Relaxed structures: CoTcCl6

One point defect at a time was put into CoTcCl6: Cl vacancy; Tc interstitial; H interstitial. The perfect cell has 24 atoms. Its lattice was held, and the atoms relaxed.

A neutral Cl vacancy in CoTcCl6 (P-31m), 24-atom cell, spin-polarized, relaxed in rVV10 (doubtful):
23
Lattice="6.1461 0 -5.7872 -2.9905 -5.2752 -5.8732 -2.9905 5.2752 -5.8732" pbc="T T T"
Tc 0.001 0 -14.389
Cl -1.925 0 -13.169
Cl 1.121 -1.666 -13.144
Cl 1.121 1.666 -13.144
Co 0.149 0 -11.709
Cl 2.392 -3.66 -10.166
Cl -0.857 -1.651 -10.189
Cl -0.857 1.651 -10.189
Cl 2.392 3.66 -10.166
Cl 2.006 0 -10.146
Tc 0.077 0 -8.755
Cl -1.868 0 -7.354
Cl 4.135 0 -7.412
Cl -2.031 -3.629 -7.33
Cl 1.036 -1.683 -7.338
Cl 1.036 1.683 -7.338
Cl -2.031 3.629 -7.33
Co 5.945 0 -5.983
Co 0.07 0 -5.947
Cl -0.882 -1.654 -4.373
Cl -0.882 1.654 -4.373
Cl 1.953 0 -4.317
Tc 0.021 0 -2.932

A neutral Tc interstitial in CoTcCl6 (P-31m), 24-atom cell, spin-polarized, relaxed in r2SCAN+rVV10:
25
Lattice="6.1555 0 -5.8015 -2.995 -5.2833 -5.8877 -2.995 5.2833 -5.8877" pbc="T T T"
Tc 0.21 0 -14.73
Cl -1.798 0 -13.441
Cl 1.071 -1.661 -13.256
Cl 1.071 1.661 -13.256
Co -0.015 0 -11.957
Co -5.725 0 -11.749
Cl 2.345 -3.626 -10.331
Cl 1.926 0 -10.327
Cl 2.345 3.626 -10.331
Cl -0.822 -1.605 -10.232
Cl -3.941 0 -10.221
Cl -0.822 1.605 -10.232
Co 4.03 0 -9.699
Tc 0.084 0 -8.796
Cl -1.881 -3.662 -7.492
Cl -1.881 3.662 -7.492
Cl 1.107 -1.65 -7.391
Cl 4.405 0 -7.438
Cl 1.107 1.65 -7.391
Cl -1.775 0 -7.311
Tc 0.187 0 -5.922
Cl -0.747 -1.752 -4.491
Cl 2.121 0 -4.539
Cl -0.747 1.752 -4.491
Tc 0.268 0 -3.057

A neutral Tc interstitial in CoTcCl6 (P-31m), 24-atom cell, spin-polarized, relaxed in rVV10:
25
Lattice="6.1461 0 -5.7872 -2.9905 -5.2752 -5.8732 -2.9905 5.2752 -5.8732" pbc="T T T"
Tc 0.204 0 -14.701
Cl -1.795 0 -13.359
Cl 1.099 -1.677 -13.227
Cl 1.099 1.677 -13.227
Co 0.034 0 -11.874
Co -5.763 0 -11.748
Cl 2.292 -3.601 -10.306
Cl 2.015 0 -10.302
Cl 2.292 3.601 -10.306
Cl -0.808 -1.638 -10.237
Cl -3.933 0 -10.246
Cl -0.808 1.638 -10.237
Co 4.121 0 -9.641
Tc 0.103 0 -8.791
Cl -1.878 -3.629 -7.454
Cl -1.878 3.629 -7.454
Cl 1.111 -1.677 -7.369
Cl 4.304 0 -7.39
Cl 1.111 1.677 -7.369
Cl -1.82 0 -7.343
Tc 0.159 0 -5.912
Cl -0.737 -1.796 -4.5
Cl 2.092 0 -4.513
Cl -0.737 1.796 -4.5
Tc 0.24 0 -3.011

A neutral H interstitial in CoTcCl6 (P-31m), 24-atom cell, spin-polarized, relaxed in r2SCAN+rVV10:
25
Lattice="6.1555 0 -5.8015 -2.995 -5.2833 -5.8877 -2.995 5.2833 -5.8877" pbc="T T T"
Co 0.186 -0.022 -17.467
Tc 0.164 -0.009 -14.718
Cl 1.261 -1.793 -13.258
Cl -1.71 -0.087 -13.212
Cl 1.102 1.581 -13.191
Co -0.036 0.25 -11.67
Cl -4.051 0.007 -10.268
Cl 2.183 -3.646 -10.16
Cl -0.861 -1.563 -10.208
Cl 1.914 0.042 -10.167
Cl 2.229 3.582 -10.162
Cl -0.891 1.701 -10.04
Tc 0.074 -0.01 -8.713
H -3.655 -1.346 -7.497
Cl -2.001 -3.684 -7.366
Cl 0.999 -1.672 -7.332
Cl -1.855 -0.026 -7.294
Cl 4.309 -0.045 -7.286
Cl 1.015 1.594 -7.26
Cl -2.016 3.627 -7.337
Co 0.086 -0.064 -5.766
Cl -0.894 -1.684 -4.311
Cl 1.958 -0.045 -4.289
Cl -0.885 1.588 -4.327
Tc 0.05 -0.048 -2.877

A neutral H interstitial in CoTcCl6 (P-31m), 24-atom cell, spin-polarized, relaxed in rVV10:
25
Lattice="6.1461 0 -5.7872 -2.9905 -5.2752 -5.8732 -2.9905 5.2752 -5.8732" pbc="T T T"
Co 0.176 -0.046 -17.463
Tc 0.122 0.063 -14.606
Cl 1.301 -1.798 -13.183
Cl -1.716 -0.051 -13.126
Cl 1.056 1.63 -13.101
Co 0.053 0.12 -11.579
Cl -0.859 -1.646 -10.209
Cl -4.062 0.027 -10.181
Cl 2.152 -3.613 -10.127
Cl 1.988 0.027 -10.149
Cl -0.896 1.685 -10.12
Cl 2.211 3.59 -10.086
Tc 0.072 -0.009 -8.751
H -3.607 -1.275 -7.407
Cl -1.972 -3.675 -7.317
Cl 1.008 -1.699 -7.339
Cl 4.264 -0.056 -7.251
Cl -1.914 -0.003 -7.321
Cl 1.013 1.64 -7.293
Cl -2.002 3.577 -7.305
Co 0.075 -0.055 -5.867
Cl -0.909 -1.698 -4.324
Cl 1.967 -0.052 -4.301
Cl -0.893 1.604 -4.324
Tc 0.047 -0.057 -2.891
